Relaxed structures: Ag2InSn

One point defect at a time was put into Ag2InSn: In vacancy; Sn vacancy. The perfect cell has 32 atoms. Its lattice was held, and the atoms relaxed.

A neutral In vacancy in Ag2InSn (P4/mmm), 32-atom cell, relaxed in PBEsol (VASP):
{"group": "I4/mmm", "cell": {"a": 8.766, "c": 16.953}, "sites": [["Ag", "16n", 0, 0.2469, 0.1251], ["Ag", "16n", 0, 0.2471, 0.3789], ["In", "2b", 0, 0, 0.5], ["In", "4c", 0, 0.5, 0], ["In", "4d", 0, 0.5, 0.25], ["In", "4e", 0, 0, 0.2496], ["Sn", "8f", 0.25, 0.25, 0.25], ["Sn", "8h", 0.2319, 0.2319, 0]]}

A neutral Sn vacancy in Ag2InSn (P4/mmm), 32-atom cell, relaxed in PBEsol (VASP):
{"group": "I4/mmm", "cell": {"a": 8.766, "c": 16.953}, "sites": [["Ag", "16n", 0, 0.2435, 0.3736], ["Ag", "16n", 0, 0.2501, 0.12], ["In", "8f", 0.25, 0.25, 0.25], ["In", "8h", 0.2255, 0.2255, 0.5], ["Sn", "2a", 0, 0, 0], ["Sn", "4c", 0, 0.5, 0], ["Sn", "4d", 0, 0.5, 0.25], ["Sn", "4e", 0, 0, 0.2458]]}
